Relaxed structures: Al3B2P5

One point defect at a time was put into Al3B2P5: B vacancy (site 2 of 2); B interstitial. The perfect cell has 30 atoms. Its lattice was held, and the atoms relaxed.

A neutral B vacancy (site 2 of 2) in Al3B2P5 (R3m), 30-atom cell, spin-polarized, relaxed in r2SCAN (VASP):
29
Lattice="0 6.2401 0 5.4041 -3.1201 0 -1.8014 -1.04 -15.0754" pbc="T T T"
P 1.823 -1.028 -12.828
P -0.019 2.092 -12.821
P 3.604 2.058 -12.821
Al 3.603 -2.104 -11.851
Al 1.781 1.052 -11.851
Al 0.025 4.174 -11.853
P 3.603 -2.472 -9.516
P 1.462 1.236 -9.516
P 0.342 4.357 -9.52
B 0.001 -0.001 -8.834
B 1.801 3.121 -8.834
P 3.601 -0.001 -7.391
P -0.002 -0.003 -6.875
P 1.798 3.12 -6.875
Al 1.938 -0.961 -6.07
Al 3.599 1.922 -6.071
Al -0.139 2.156 -6.071
P 1.824 -1.027 -3.675
P -0.023 2.091 -3.675
P 3.601 2.055 -3.675
B -0.013 4.153 -3.058
B 3.602 -2.066 -3.043
B 1.814 1.032 -3.043
P 3.603 -2.084 -1.059
P 1.798 1.042 -1.059
P 0.005 4.163 -1.083
Al 0 -0.01 -0.101
Al 3.613 0.006 -0.11
Al 1.793 3.125 -0.101

A neutral B vacancy (site 2 of 2) in Al3B2P5 (R3m), 30-atom cell, spin-polarized, relaxed in PBEsol (GPAW):
29
Lattice="0 6.2112 0 5.3791 -3.1056 0 -1.793 -1.0352 -15.1195" pbc="T T T"
P 1.814 -1.023 -12.861
P -0.014 2.081 -12.844
P 3.588 2.053 -12.844
Al 3.585 -2.086 -11.835
Al 1.779 1.042 -11.835
Al 0.025 4.156 -11.841
P 3.586 -2.381 -9.478
P 1.524 1.191 -9.478
P 0.275 4.3 -9.487
B 0.001 -0.001 -8.852
B 1.792 3.107 -8.852
P 3.58 -0.003 -7.64
P -0.004 -0.005 -6.893
P 1.787 3.105 -6.893
Al 1.982 -0.926 -6.104
Al 3.58 1.849 -6.105
Al -0.195 2.175 -6.105
P 1.822 -1.018 -3.692
P 3.584 2.038 -3.693
P -0.029 2.085 -3.693
B 3.586 -2.055 -3.07
B 1.806 1.027 -3.07
B -0.013 4.133 -3.086
P 3.586 -2.078 -1.087
P 1.786 1.039 -1.087
P 0.008 4.146 -1.112
Al 0 -0.01 -0.086
Al 3.597 0.006 -0.105
Al 1.785 3.111 -0.086

A neutral B interstitial in Al3B2P5 (R3m), 30-atom cell, spin-polarized, relaxed in r2SCAN (VASP):
31
Lattice="0 6.2401 0 5.4041 -3.1201 0 -1.8014 -1.04 -15.0754" pbc="T T T"
P 3.595 2.171 -12.854
P 1.824 -0.963 -12.814
P -0.041 2.161 -12.818
Al 1.786 1.144 -11.939
Al -0.003 4.263 -11.936
Al 3.595 -2.023 -11.837
P 1.71 1.288 -9.578
P 0.075 4.408 -9.576
P 3.594 -2.352 -9.475
B 3.594 0.731 -9.294
B 0.111 0.038 -8.907
B 1.676 3.159 -8.908
B 3.589 -0.702 -8.615
P 0.03 -0.083 -6.942
P 1.754 3.037 -6.942
P 3.595 -0.2 -6.792
Al 3.594 1.994 -6.061
Al 1.743 -1.175 -5.906
Al 0.043 1.943 -5.904
P 1.778 -1.105 -3.574
P 0.008 2.014 -3.572
P 3.593 2.015 -3.649
B 3.59 -2.141 -2.992
B 1.798 0.989 -2.978
B -0.01 4.106 -2.986
P 3.587 -2.12 -1.023
P 1.81 1.009 -1.011
P -0.018 4.128 -1.024
Al 3.604 -0.035 -0.074
Al 1.779 3.097 -0.079
Al -0.005 6.218 -0.103

A neutral B interstitial in Al3B2P5 (R3m), 30-atom cell, spin-polarized, relaxed in PBEsol (GPAW):
31
Lattice="0 6.2112 0 5.3791 -3.1056 0 -1.793 -1.0352 -15.1195" pbc="T T T"
P 1.818 -0.953 -12.855
P -0.037 2.157 -12.859
P 3.58 2.179 -12.898
Al 1.788 1.145 -11.956
Al -0.008 4.25 -11.953
Al 3.582 -2 -11.848
P 1.697 1.288 -9.587
P 0.09 4.394 -9.586
P 3.582 -2.377 -9.493
B 3.583 0.747 -9.331
B 0.137 0.05 -8.927
B 1.649 3.158 -8.929
B 3.574 -0.703 -8.66
P 0.037 -0.083 -6.974
P 1.735 3.022 -6.976
P 3.57 -0.2 -6.842
Al 3.576 1.99 -6.078
Al 1.732 -1.179 -5.903
Al 0.036 1.93 -5.906
P 3.574 2.004 -3.657
P 1.769 -1.099 -3.57
P 0.001 2.005 -3.57
B 3.571 -2.134 -3.011
B 1.79 0.982 -2.997
B -0.015 4.085 -3.007
P 3.568 -2.12 -1.047
P 1.802 0.998 -1.035
P -0.022 4.101 -1.048
Al 3.586 -0.047 -0.069
Al 1.767 3.076 -0.076
Al -0.005 6.181 -0.102
